Relaxed structures: MgTiO3

In MgTiO3, one O atom in 24 was replaced by Si, As or Br. All runs used one cell of 40 atoms, in which the atoms and the lattice relaxed.

As substituting for O in MgTiO3 (R-3), 1 in 24, spin-polarized, relaxed in HSE06:
40
Lattice="0.0884 -6.0044 -4.8072 4.9667 -2.8905 4.5694 -5.2198 -2.9346 4.8182" pbc="T T T"
Mg 0.141 -5.898 -2.811
O 0.796 -4.516 -1.368
O 0.957 -7.241 -1.332
O -1.556 -6.141 -1.138
Ti 0.142 -3.064 -0.542
Ti 2.666 -7.456 -0.43
Ti -2.636 -7.471 -0.325
Ti 0.058 -6.337 0.117
O 1.804 -8.821 0.915
O 4.079 -7.284 0.896
O 1.693 -6.179 0.998
O 1.57 -2.86 0.961
O -3.265 -8.834 1.088
O -0.985 -7.489 1.053
O -3.489 -6.162 1.131
As -0.902 -4.455 1.137
O -0.925 -1.486 1.226
Mg -0.01 -8.989 1.927
Mg 2.419 -4.464 1.924
Mg -3.023 -4.444 2.22
Mg -2.539 -7.397 2.614
Mg 2.456 -7.388 2.563
Mg -0.174 -2.736 2.773
O 0.706 -10.164 3.425
O 3.312 -5.699 3.439
O -1.654 -8.988 3.533
O 0.559 -7.409 3.55
O 0.817 -4.477 3.48
O 3.12 -2.986 3.507
O -1.852 -5.723 3.654
O -4.265 -4.376 3.704
O -2.009 -2.967 3.702
Ti -0.114 -5.817 4.342
Ti -0.175 -8.755 4.903
Ti 2.475 -4.372 4.954
Ti -2.696 -4.38 5.078
O 1.356 -5.687 5.734
O -0.826 -7.311 5.814
O -1.01 -4.577 5.836
Mg -0.315 -5.788 7.355

As substituting for O in MgTiO3 (R-3), 1 in 24, spin-polarized, relaxed in PBEsol:
40
Lattice="0.0836 -6.0144 -4.7921 4.9832 -2.8969 4.5623 -5.2047 -2.928 4.7837" pbc="T T T"
Mg 0.128 -5.906 -2.796
O 0.979 -7.244 -1.345
O 0.802 -4.536 -1.337
O -1.536 -6.145 -1.179
Ti 0.151 -3.067 -0.504
Ti 2.67 -7.482 -0.435
Ti -2.612 -7.466 -0.348
Ti 0.089 -6.314 0.104
O 1.819 -8.832 0.905
O 4.084 -7.294 0.915
O -0.973 -7.482 1.031
O 1.713 -6.178 1.001
O 1.563 -2.858 0.983
O -3.249 -8.828 1.086
O -3.476 -6.171 1.114
As -0.922 -4.476 1.144
O -0.91 -1.495 1.213
Mg 0.007 -8.98 1.913
Mg 2.436 -4.463 1.923
Mg -3.045 -4.457 2.204
Mg -2.52 -7.406 2.587
Mg 2.484 -7.395 2.551
Mg -0.139 -2.742 2.744
O 0.73 -10.17 3.406
O 0.828 -4.486 3.441
O -1.623 -9.002 3.494
O 0.579 -7.42 3.515
O 3.325 -5.714 3.458
O 3.129 -3.006 3.482
O -1.847 -5.729 3.626
O -4.272 -4.362 3.697
O -1.999 -2.977 3.669
Ti -0.107 -5.834 4.31
Ti -0.152 -8.773 4.878
Ti 2.495 -4.392 4.936
Ti -2.677 -4.357 5.057
O 1.364 -5.692 5.722
O -0.804 -7.311 5.79
O -0.988 -4.567 5.805
Mg -0.284 -5.778 7.317

As substituting for O in MgTiO3 (R-3), 1 in 24, spin-polarized, relaxed in r2SCAN:
40
Lattice="0.0828 -6.0162 -4.8019 4.987 -2.9005 4.5759 -5.2144 -2.936 4.8014" pbc="T T T"
Mg 0.125 -5.911 -2.796
O 0.803 -4.535 -1.358
O 0.97 -7.259 -1.34
O -1.545 -6.149 -1.17
Ti 0.133 -3.07 -0.536
Ti 2.68 -7.473 -0.441
Ti -2.62 -7.483 -0.347
Ti 0.081 -6.339 0.117
O 1.81 -8.838 0.929
O 4.09 -7.304 0.914
O -0.982 -7.501 1.048
O 1.711 -6.181 1.004
O 1.561 -2.865 0.999
O -3.268 -8.841 1.091
O -3.483 -6.16 1.133
As -0.913 -4.476 1.13
O -0.917 -1.492 1.217
Mg -0.008 -8.995 1.939
Mg 2.442 -4.471 1.937
Mg -3.013 -4.447 2.233
Mg 2.475 -7.409 2.549
Mg -2.536 -7.412 2.595
Mg -0.136 -2.749 2.739
O 0.724 -10.188 3.423
O 3.324 -5.723 3.44
O -1.633 -9.002 3.509
O 0.579 -7.426 3.534
O 0.833 -4.484 3.472
O 3.141 -3.002 3.498
O -1.854 -5.742 3.646
O -4.268 -4.375 3.703
O -1.992 -2.979 3.678
Ti -0.109 -5.835 4.331
Ti -0.149 -8.776 4.908
Ti 2.483 -4.383 4.963
Ti -2.694 -4.383 5.086
O 1.366 -5.706 5.748
O -0.819 -7.319 5.813
O -0.996 -4.575 5.833
Mg -0.283 -5.797 7.337

Br substituting for O in MgTiO3 (R-3), 1 in 24, spin-polarized, relaxed in HSE06:
40
Lattice="0.0379 -5.9573 -4.7847 5.0348 -2.8915 4.6312 -5.1591 -2.9189 4.7509" pbc="T T T"
Mg 0.055 -5.956 -2.862
O 0.961 -7.203 -1.43
O -1.542 -6.109 -1.239
O 0.707 -4.474 -1.173
Ti -2.556 -7.404 -0.356
Ti 0.042 -2.901 -0.433
Ti 2.577 -7.341 -0.342
Ti 0.175 -6.244 0.002
O 1.831 -8.755 0.99
O -0.934 -7.403 0.955
O 4.157 -7.28 0.972
O 1.797 -6.083 1.029
O 1.533 -2.832 1.023
O -3.244 -8.777 1.059
O -3.446 -6.124 1.115
O -0.884 -1.645 1.089
Br -0.904 -4.506 1.26
Mg -0.003 -8.848 1.987
Mg 2.515 -4.404 1.969
Mg -3.093 -4.41 2.122
Mg -2.582 -7.365 2.632
Mg 2.542 -7.346 2.577
Mg -0.051 -2.81 2.783
O 0.795 -10.08 3.481
O -1.579 -8.897 3.533
O 0.653 -7.369 3.53
O 3.366 -5.691 3.485
O 0.916 -4.463 3.573
O -4.263 -4.369 3.634
O -1.957 -2.994 3.636
O 3.166 -3.015 3.561
O -1.789 -5.721 3.68
Ti -0.044 -5.867 4.375
Ti -0.087 -8.805 4.916
Ti 2.483 -4.32 4.934
Ti -2.579 -4.371 5.059
O -0.701 -7.276 5.797
O 1.417 -5.668 5.769
O -0.953 -4.528 5.869
Mg -0.227 -5.698 7.393

Br substituting for O in MgTiO3 (R-3), 1 in 24, spin-polarized, relaxed in PBEsol:
40
Lattice="0.0389 -5.9545 -4.7619 5.0411 -2.9038 4.6252 -5.1619 -2.9282 4.7426" pbc="T T T"
Mg 0.054 -5.944 -2.834
O 0.978 -7.197 -1.42
O -1.528 -6.118 -1.23
O 0.705 -4.484 -1.175
Ti 0.041 -2.905 -0.432
Ti -2.567 -7.406 -0.35
Ti 2.613 -7.37 -0.336
Ti 0.18 -6.274 0.016
O 1.843 -8.764 1.013
O -0.932 -7.412 0.974
O 4.155 -7.275 0.999
O 1.783 -6.091 1.036
O 1.53 -2.838 1.033
O -3.242 -8.775 1.082
O -3.436 -6.124 1.12
O -0.88 -1.657 1.106
Br -0.896 -4.52 1.243
Mg 0.006 -8.86 2.001
Mg 2.508 -4.412 1.974
Mg -3.065 -4.414 2.153
Mg -2.58 -7.381 2.634
Mg 2.545 -7.362 2.582
Mg -0.052 -2.811 2.774
O 0.796 -10.1 3.483
O -1.57 -8.91 3.533
O 0.656 -7.384 3.527
O 3.36 -5.702 3.485
O 3.17 -3.031 3.55
O 0.913 -4.473 3.562
O -4.271 -4.363 3.646
O -1.965 -3.014 3.618
O -1.798 -5.727 3.662
Ti -0.049 -5.872 4.364
Ti -0.083 -8.806 4.926
Ti 2.486 -4.347 4.941
Ti -2.587 -4.377 5.059
O -0.71 -7.278 5.807
O 1.418 -5.688 5.773
O -0.946 -4.535 5.855
Mg -0.22 -5.726 7.364
